Relaxed structures: NaNO3

Hydrostatic pressure was applied to NaNO3. The atoms and the lattice relaxed at each pressure.

NaNO3 (R-3c), relaxed in PBE (VASP):
{"group": "R-3c", "cell": {"a": 5.163, "c": 17.039}, "sites": [["N", "6a", 0, 0, 0.25], ["Na", "6b", 0, 0, 0], ["O", "18e", 0, 0.2456, 0.25]]}

NaNO3 (R-3c), at 1.5 GPa, relaxed in PBE (VASP):
{"group": "R-3c", "cell": {"a": 5.113, "c": 16.484}, "sites": [["N", "6a", 0, 0, 0.25], ["Na", "6b", 0, 0, 0], ["O", "18e", 0, 0.2476, 0.75]]}

NaNO3 (R-3c), at 1.5 GPa, relaxed in LDA (CP2K):
{"group": "R-3c", "cell": {"a": 4.985, "c": 15.262}, "sites": [["N", "6a", 0, 0, 0.25], ["Na", "6b", 0, 0, 0], ["O", "18e", 0, 0.2514, 0.75]]}

NaNO3 (R-3c), at 3 GPa, relaxed in PBE (VASP):
{"group": "R-3c", "cell": {"a": 5.076, "c": 16.046}, "sites": [["N", "6a", 0, 0, 0.25], ["Na", "6b", 0, 0, 0], ["O", "18e", 0, 0.2491, 0.75]]}

NaNO3 (R-3c), at 3 GPa, relaxed in LDA (CP2K):
{"group": "R-3c", "cell": {"a": 4.96, "c": 14.937}, "sites": [["N", "6a", 0, 0, 0.25], ["Na", "6b", 0, 0, 0], ["O", "18e", 0, 0.2524, 0.75]]}

NaNO3 (R-3c), at 6 GPa, relaxed in PBE (VASP):
{"group": "R-3c", "cell": {"a": 5.024, "c": 15.359}, "sites": [["N", "6a", 0, 0, 0.25], ["Na", "6b", 0, 0, 0], ["O", "18e", 0, 0.2512, 0.75]]}

NaNO3 (R-3c), at 6 GPa, relaxed in LDA (CP2K):
{"group": "R-3c", "cell": {"a": 4.921, "c": 14.42}, "sites": [["N", "6a", 0, 0, 0.25], ["Na", "6b", 0, 0, 0], ["O", "18e", 0, 0.254, 0.75]]}
